Relaxed structures: Pb2HfSnO6

A uniaxial stress strained Pb2HfSnO6 along [100]. Positive strain is tensile. Indices refer to the conventional cell of the ordered crystal (Pmm2). On the tetragonal axes of the simpler crystal in which Hf and Sn aren't told apart, [100] is of the type <100>. The atoms and the rest of the lattice relaxed, so that the only stress is the imposed one.

Pb2HfSnO6 (Pmm2), -0.8% uniaxial strain along [100], relaxed in PBEsol (VASP):
{"group": "Pmm2", "cell": {"a": 4.064, "b": 8.157, "c": 4.167}, "sites": [["Hf", "1c", 0.5, 0, 0.4448], ["O", "1a", 0, 0, 0.5085], ["O", "1b", 0, 0.5, 0.5124], ["O", "1c", 0.5, 0, 0.9683], ["O", "1d", 0.5, 0.5, 0.9659], ["O", "2h", 0.5, 0.2511, 0.4998], ["Pb", "2g", 0, 0.2516, 0.8852], ["Sn", "1d", 0.5, 0.5, 0.4498]]}

Pb2HfSnO6 (Pmm2), +0.8% uniaxial strain along [100], relaxed in PBEsol (VASP):
{"group": "Pmm2", "cell": {"a": 4.13, "b": 8.136, "c": 4.144}, "sites": [["Hf", "1c", 0.5, 0, 0.4482], ["O", "1a", 0, 0, 0.5036], ["O", "1b", 0, 0.5, 0.5101], ["O", "1c", 0.5, 0, 0.9684], ["O", "1d", 0.5, 0.5, 0.9667], ["O", "2h", 0.5, 0.2512, 0.5009], ["Pb", "2g", 0, 0.2516, 0.884], ["Sn", "1d", 0.5, 0.5, 0.4528]]}

Pb2HfSnO6 (Pmm2), +1.6% uniaxial strain along [100], relaxed in PBEsol (VASP):
{"group": "Pmm2", "cell": {"a": 4.162, "b": 8.124, "c": 4.134}, "sites": [["Hf", "1c", 0.5, 0, 0.4496], ["O", "1a", 0, 0, 0.502], ["O", "1b", 0, 0.5, 0.5093], ["O", "1c", 0.5, 0, 0.9685], ["O", "1d", 0.5, 0.5, 0.9671], ["O", "2h", 0.5, 0.2512, 0.5014], ["Pb", "2g", 0, 0.2516, 0.8832], ["Sn", "1d", 0.5, 0.5, 0.454]]}

Pb2HfSnO6 (Pmm2), +1.6% uniaxial strain along [100], other dimensions held, relaxed in PBEsol (VASP):
{"group": "Pmm2", "cell": {"a": 4.162, "b": 8.147, "c": 4.155}, "sites": [["Hf", "1c", 0.5, 0, 0.4489], ["O", "1a", 0, 0, 0.5029], ["O", "1b", 0, 0.5, 0.5107], ["O", "1c", 0.5, 0, 0.9696], ["O", "1d", 0.5, 0.5, 0.9676], ["O", "2h", 0.5, 0.2512, 0.5022], ["Pb", "2g", 0, 0.2516, 0.881], ["Sn", "1d", 0.5, 0.5, 0.4535]]}
